Crystal record: Y2OS2 (P4/nmm)

This crystal was built from Bi2OS2 (P4/nmm) by replacing Bi by Y.

Our DFT code relaxed the cell in r2SCAN+D3(BJ), with our DFT code's soft PAW datasets, plane waves to 500 eV, Gaussian smearing of 0.1 eV. A copy was also relaxed with the hybrid HSE06+D3(BJ) (our DFT code) and rVV10 (our DFT code).

Computing times, on virtual CPUs of a shared AMD EPYC server
Method | k-points | One run
r2SCAN+D3(BJ) (our DFT code) | 8×8×2 | 35 s on 1 CPU
rVV10 (our DFT code) | 8×8×2 | 24 s on 1 CPU
r2SCAN (our DFT code) | 8×8×2 | 30 s on 1 CPU
TASK (VASP) | 8×8×2 | not given
HISS (our DFT code) | 8×8×2 | 53 s on 4 CPUs
HSE06+D3(BJ) (our DFT code) | 8×8×2 | 69 s on 4 CPUs
One run is the wall time to compute the 10-atom cell from scratch, at fixed geometry with those k-points, plus any analysis of its bands, orbitals and charges, which differs between methods.

A machine-learned potential finds that this structure, once disturbed, distorts and gains at least 62 meV per atom. The formation energy's elemental references include the S8 molecule. HSE06+D3(BJ) (our DFT code): In tests on layered crystals, this functional made a layer's own lattice about 1% too small, and put the layers about 3% too close.

{"space_group": "P4/nmm (No. 129, origin choice 1)", "abc_angstrom": [3.847, 3.847, 13.735], "angles": [90, 90, 90], "sites": [["O", "2a", 0, 0, 0], ["S", "2c", 0.5, 0, 0.4098], ["S", "2c", 0, 0.5, 0.1933], ["Y", "2c", 0.5, 0, 0.0816], ["Y", "2c", 0, 0.5, 0.3739]]}

Property | Method and value
Band gap (eV) | r2SCAN+D3(BJ) gives 0.11, HSE06+D3(BJ) gives 0.53, rVV10 gives 0.00
Formation energy (eV/atom) | r2SCAN+D3(BJ) gives −2.950, HSE06+D3(BJ) gives −2.925, rVV10 gives −2.745
Volume per atom (Å³) | r2SCAN+D3(BJ) gives 20.33, HSE06+D3(BJ) gives 19.76, rVV10 gives 20.92
Bulk modulus (GPa) | rVV10 gives 78

The r2SCAN+D3(BJ) gap is so narrow that the bands may be crossed or inverted. The hybrid HISS in our DFT code disagrees on the band gap, giving 0.89 eV.

At 0 K, r2SCAN+D3(BJ) finds almost no stiffness against one strain.